Relaxed structures: Sc14HfTi

One point defect at a time was put into Sc14HfTi: Sc vacancy (site 1 of 7); Hf interstitial. The perfect cell has 32 atoms. Its lattice was held, and the atoms relaxed.

Sc14HfTi (Amm2), relaxed in BEEF-vdW (VASP):
{"group": "Amm2", "cell": {"a": 10.18, "b": 6.536, "c": 11.386}, "sites": [["Hf", "2b", 0.5, 0, 0.0024], ["Sc", "2a", 0, 0, 0.0006], ["Sc", "2a", 0, 0, 0.5009], ["Sc", "4c", 0.2511, 0, 0.1654], ["Sc", "4c", 0.2562, 0, 0.6641], ["Sc", "4d", 0, 0.2495, 0.7506], ["Sc", "4e", 0.5, 0.2476, 0.2513], ["Sc", "8f", 0.2585, 0.2483, 0.4185], ["Ti", "2b", 0.5, 0, 0.4999]]}

Sc14HfTi (Amm2), relaxed in r2SCAN+SOC (our DFT code):
{"group": "Amm2", "cell": {"a": 10.257, "b": 6.56, "c": 11.441}, "sites": [["Hf", "2b", 0.5, 0, 0.0031], ["Sc", "2a", 0, 0, 0.0007], ["Sc", "2a", 0, 0, 0.5009], ["Sc", "4c", 0.251, 0, 0.1651], ["Sc", "4c", 0.2568, 0, 0.6639], ["Sc", "4d", 0, 0.2495, 0.7507], ["Sc", "4e", 0.5, 0.2475, 0.251], ["Sc", "8f", 0.2607, 0.2485, 0.4184], ["Ti", "2b", 0.5, 0, 0.5006]]}

A neutral Sc vacancy (site 1 of 7) in Sc14HfTi (Amm2), 32-atom cell, relaxed in r2SCAN (our DFT code):
{"group": "Pmm2", "cell": {"a": 6.562, "b": 10.263, "c": 11.444}, "sites": [["Hf", "1b", 0, 0.5, 0.9965], ["Hf", "1d", 0.5, 0.5, 0.4991], ["Sc", "1a", 0, 0, 0.5005], ["Sc", "1c", 0.5, 0, 0.4971], ["Sc", "1c", 0.5, 0, 0.9894], ["Sc", "2e", 0.2525, 0, 0.2499], ["Sc", "2e", 0.2575, 0, 0.7461], ["Sc", "2f", 0.243, 0.5, 0.7493], ["Sc", "2f", 0.2525, 0.5, 0.2492], ["Sc", "2g", 0, 0.2472, 0.8397], ["Sc", "2g", 0, 0.2563, 0.3384], ["Sc", "2h", 0.5, 0.2502, 0.3326], ["Sc", "2h", 0.5, 0.2607, 0.8342], ["Sc", "4i", 0.2475, 0.2593, 0.5835], ["Sc", "4i", 0.2543, 0.2623, 0.0805], ["Ti", "1b", 0, 0.5, 0.4997], ["Ti", "1d", 0.5, 0.5, 0.0023]]}

A neutral Sc vacancy (site 1 of 7) in Sc14HfTi (Amm2), 32-atom cell, relaxed in PBEsol (our DFT code):
{"group": "Pmm2", "cell": {"a": 6.471, "b": 10.054, "c": 11.272}, "sites": [["Hf", "1b", 0, 0.5, 0.9967], ["Hf", "1d", 0.5, 0.5, 0.4991], ["Sc", "1a", 0, 0, 0.5003], ["Sc", "1c", 0.5, 0, 0.498], ["Sc", "1c", 0.5, 0, 0.9916], ["Sc", "2e", 0.2514, 0, 0.2497], ["Sc", "2e", 0.257, 0, 0.7469], ["Sc", "2f", 0.2427, 0.5, 0.7492], ["Sc", "2f", 0.2523, 0.5, 0.2489], ["Sc", "2g", 0, 0.246, 0.8393], ["Sc", "2g", 0, 0.256, 0.3379], ["Sc", "2h", 0.5, 0.2503, 0.3323], ["Sc", "2h", 0.5, 0.2599, 0.8343], ["Sc", "4i", 0.2474, 0.2581, 0.5829], ["Sc", "4i", 0.254, 0.26, 0.0805], ["Ti", "1b", 0, 0.5, 0.5001], ["Ti", "1d", 0.5, 0.5, 0.0027]]}

A neutral Sc vacancy (site 1 of 7) in Sc14HfTi (Amm2), 32-atom cell, relaxed in BEEF-vdW (VASP):
{"group": "Pmm2", "cell": {"a": 6.536, "b": 10.18, "c": 11.386}, "sites": [["Hf", "1b", 0, 0.5, 0.9968], ["Hf", "1d", 0.5, 0.5, 0.4992], ["Sc", "1a", 0, 0, 0.5003], ["Sc", "1c", 0.5, 0, 0.4978], ["Sc", "1c", 0.5, 0, 0.9909], ["Sc", "2e", 0.2515, 0, 0.2498], ["Sc", "2e", 0.2571, 0, 0.7467], ["Sc", "2f", 0.2428, 0.5, 0.749], ["Sc", "2f", 0.2524, 0.5, 0.2489], ["Sc", "2g", 0, 0.2461, 0.8393], ["Sc", "2g", 0, 0.2559, 0.3379], ["Sc", "2h", 0.5, 0.2502, 0.3323], ["Sc", "2h", 0.5, 0.26, 0.8341], ["Sc", "4i", 0.2475, 0.2577, 0.5832], ["Sc", "4i", 0.254, 0.2601, 0.0806], ["Ti", "1b", 0, 0.5, 0.5002], ["Ti", "1d", 0.5, 0.5, 0.0027]]}

A neutral Sc vacancy (site 1 of 7) in Sc14HfTi (Amm2), 32-atom cell, relaxed in r2SCAN+SOC (our DFT code):
{"group": "Pmm2", "cell": {"a": 6.56, "b": 10.257, "c": 11.441}, "sites": [["Hf", "1b", 0, 0.5, 0.9965], ["Hf", "1d", 0.5, 0.5, 0.4992], ["Sc", "1a", 0, 0, 0.5005], ["Sc", "1c", 0.5, 0, 0.497], ["Sc", "1c", 0.5, 0, 0.9892], ["Sc", "2e", 0.2527, 0, 0.2497], ["Sc", "2e", 0.2575, 0, 0.7459], ["Sc", "2f", 0.243, 0.5, 0.7493], ["Sc", "2f", 0.2524, 0.5, 0.2493], ["Sc", "2g", 0, 0.247, 0.8399], ["Sc", "2g", 0, 0.2561, 0.3384], ["Sc", "2h", 0.5, 0.2501, 0.3326], ["Sc", "2h", 0.5, 0.2606, 0.8342], ["Sc", "4i", 0.2475, 0.2593, 0.5836], ["Sc", "4i", 0.2544, 0.2625, 0.0805], ["Ti", "1b", 0, 0.5, 0.4996], ["Ti", "1d", 0.5, 0.5, 0.0022]]}

A neutral Hf interstitial in Sc14HfTi (Amm2), 32-atom cell, relaxed in r2SCAN (our DFT code):
33
Lattice="0 -6.5619 0 -10.2628 0 0 0 0 -11.4441" pbc="T T T"
Hf -5.131 -6.407 -11.282
Ti -5.131 -3.326 -11.315
Sc -7.727 -6.509 -9.568
Sc -2.536 -6.509 -9.568
Sc -7.639 -3.244 -9.576
Sc -2.623 -3.244 -9.576
Sc -5.131 -1.565 -8.752
Sc -5.131 -4.896 -8.572
Sc 0 -4.866 -8.597
Sc 0 -1.605 -8.617
Sc -7.764 -1.566 -6.766
Sc -2.499 -1.566 -6.766
Sc -7.574 -4.873 -6.671
Sc -2.689 -4.873 -6.671
Hf -5.131 -2.847 -6.133
Ti -5.131 -0.33 -6.132
Sc 0 -6.5 -5.73
Sc 0 -3.223 -5.721
Hf -5.131 -4.946 -4.728
Sc -7.602 -6.522 -3.876
Sc -2.661 -6.522 -3.876
Sc -7.578 -3.234 -3.884
Sc -2.684 -3.234 -3.884
Sc -5.131 -1.546 -3.021
Sc 0 -4.867 -2.898
Sc 0 -1.601 -2.879
Sc -5.131 -4.816 -2.185
Sc -7.465 -1.61 -0.964
Sc -2.798 -1.61 -0.964
Sc -7.735 -4.872 -0.889
Sc -2.527 -4.872 -0.889
Sc 0 -6.536 -0.044
Sc 0 -3.222 -0.014

A neutral Hf interstitial in Sc14HfTi (Amm2), 32-atom cell, relaxed in PBEsol (our DFT code):
33
Lattice="0 -6.4709 0 -10.0536 0 0 0 0 -11.2717" pbc="T T T"
Hf -5.027 -6.317 -11.113
Ti -5.027 -3.286 -11.127
Sc -7.564 -6.416 -9.419
Sc -2.489 -6.416 -9.419
Sc -7.5 -3.2 -9.429
Sc -2.554 -3.2 -9.429
Sc -5.027 -1.549 -8.631
Sc 0 -4.798 -8.481
Sc 0 -1.58 -8.498
Sc -5.027 -4.825 -8.448
Sc -7.609 -1.542 -6.658
Sc -2.444 -1.542 -6.658
Sc -7.443 -4.807 -6.565
Sc -2.611 -4.807 -6.565
Hf -5.027 -2.818 -6.051
Ti -5.027 -0.32 -6.055
Sc 0 -6.411 -5.649
Sc 0 -3.179 -5.643
Hf -5.027 -4.886 -4.641
Sc -7.463 -6.424 -3.82
Sc -2.591 -6.424 -3.82
Sc -7.436 -3.193 -3.829
Sc -2.617 -3.193 -3.83
Sc -5.027 -1.519 -2.98
Sc 0 -4.798 -2.855
Sc 0 -1.579 -2.832
Sc -5.027 -4.741 -2.138
Sc -7.587 -4.806 -0.87
Sc -2.466 -4.806 -0.87
Sc -7.331 -1.588 -0.945
Sc -2.723 -1.588 -0.945
Sc 0 -6.454 -0.045
Sc 0 -3.171 -0.02

A neutral Hf interstitial in Sc14HfTi (Amm2), 32-atom cell, relaxed in BEEF-vdW (VASP):
33
Lattice="0 -6.536 0 -10.1801 0 0 0 0 -11.3858" pbc="T T T"
Hf -5.09 -6.395 -11.23
Ti -5.09 -3.309 -11.227
Sc -7.663 -6.485 -9.515
Sc -2.517 -6.485 -9.515
Sc -7.597 -3.235 -9.522
Sc -2.583 -3.235 -9.522
Sc -5.09 -1.57 -8.725
Sc 0 -4.85 -8.565
Sc 0 -1.599 -8.582
Sc -5.09 -4.877 -8.537
Sc -7.712 -1.556 -6.726
Sc -2.468 -1.556 -6.726
Sc -7.537 -4.854 -6.635
Sc -2.644 -4.854 -6.635
Hf -5.09 -2.849 -6.122
Ti -5.09 -0.324 -6.141
Sc 0 -6.473 -5.705
Sc 0 -3.21 -5.699
Hf -5.09 -4.943 -4.678
Sc -7.563 -6.487 -3.852
Sc -2.617 -6.487 -3.852
Sc -7.532 -3.219 -3.868
Sc -2.649 -3.219 -3.868
Sc -5.09 -1.518 -3.011
Sc 0 -4.844 -2.884
Sc 0 -1.593 -2.863
Sc -5.09 -4.759 -2.143
Sc -7.428 -1.611 -0.957
Sc -2.752 -1.611 -0.957
Sc -7.689 -4.859 -0.88
Sc -2.491 -4.859 -0.88
Sc 0 -6.521 -0.046
Sc 0 -3.208 -0.019

A neutral Hf interstitial in Sc14HfTi (Amm2), 32-atom cell, relaxed in r2SCAN+SOC (our DFT code):
33
Lattice="0 -6.5602 0 -10.2565 0 0 0 0 -11.4414" pbc="T T T"
Hf -5.128 -6.404 -11.277
Ti -5.128 -3.328 -11.31
Sc -7.725 -6.508 -9.567
Sc -2.532 -6.508 -9.567
Sc -7.636 -3.245 -9.573
Sc -2.621 -3.245 -9.573
Sc -5.128 -1.566 -8.752
Sc -5.128 -4.894 -8.571
Sc 0 -4.865 -8.594
Sc 0 -1.605 -8.615
Sc -7.761 -1.566 -6.764
Sc -2.496 -1.566 -6.764
Sc -7.566 -4.871 -6.669
Sc -2.691 -4.871 -6.669
Hf -5.128 -2.845 -6.133
Ti -5.128 -0.33 -6.131
Sc 0 -6.498 -5.729
Sc 0 -3.222 -5.719
Hf -5.128 -4.945 -4.725
Sc -7.598 -6.519 -3.876
Sc -2.658 -6.519 -3.876
Sc -7.572 -3.233 -3.884
Sc -2.685 -3.233 -3.884
Sc -5.128 -1.543 -3.022
Sc 0 -4.865 -2.897
Sc 0 -1.6 -2.879
Sc -5.128 -4.815 -2.182
Sc -7.457 -1.609 -0.963
Sc -2.8 -1.609 -0.963
Sc -7.732 -4.872 -0.889
Sc -2.524 -4.872 -0.889
Sc 0 -6.535 -0.044
Sc 0 -3.221 -0.013
